Cs3AgTe (P63/m)

The starting structure is a calculated one from the Alexandria database (agm003714401).

Method
We optimised the atoms and lattice with plane-wave r2SCAN in our DFT code, keeping the symmetry. For comparison we relaxed it with the hybrid HSE06 (our DFT code), PBEsol (our DFT code) and the machine-learned potential SevenNet-0.

Computing times, on virtual CPUs of a shared AMD EPYC server
Method | k-points | One run
r2SCAN (our DFT code) | 4×6×4 | 67 s on 1 CPU
r2SCAN (VASP) | 4×6×4 | not given
PBEsol (our DFT code) | 4×6×4 | 40 s on 1 CPU
r2SCAN+rVV10 (VASP) | 4×6×4 | not given
HSE06 (our DFT code) | 4×6×4 | 80 s on 8 CPUs
SevenNet-0 | n/a | under 1 s on 1 CPU
One run is the wall time to compute the 10-atom cell from scratch, at fixed geometry with those k-points, plus any analysis of its bands, orbitals and charges, which differs between methods.

HSE06 tends to make a metal's bands too wide and its moments too large, so a GGA is often nearer to measurement. The density of states is a broadened average over interpolated bands, and can be 20% or more from the value at the Fermi level itself.

Properties
Property | r2SCAN | HSE06 | PBEsol | SevenNet-0
Formation energy (eV/atom) | −0.712 | −0.637 | −0.565 | −0.685
Volume per atom (Å³) | 49.19 | 50.51 | 46.35 | 50.42
Bulk modulus (GPa) | n/a | n/a | 13 | 10
Density of states at E_F (states/eV per atom) | 0.33 | 0.30 | 0.35 | n/a
Shear modulus (GPa) | n/a | n/a | 4 | 3
Debye temperature from elasticity (K) | n/a | n/a | 83 | 76
Highest phonon at Γ (cm⁻¹) | 141 | 131 | 156 | 179

It has no band gap in r2SCAN. It has none in HSE06 either. With 5×8×5 k-points in place of 4×6×4, r2SCAN gives a density of states at E_F of 0.40 states/eV per atom. r2SCAN-L in the program VASP has no result, as it failed a test of convergence.

Stability
At 0 K, r2SCAN finds a vibration that is very soft or unstable, though local-orbital WC in the program SIESTA finds no imaginary vibration at the zone centre.

Structure
The crystal is hexagonal, P63/m (No. 176), with a = 10.053 Å, c = 5.619 Å. Its sites are Ag 2a (0, 0, 1/4); Te 2c (1/3, 2/3, 1/4); Cs 6h (0.3816, 0.0801, 1/4).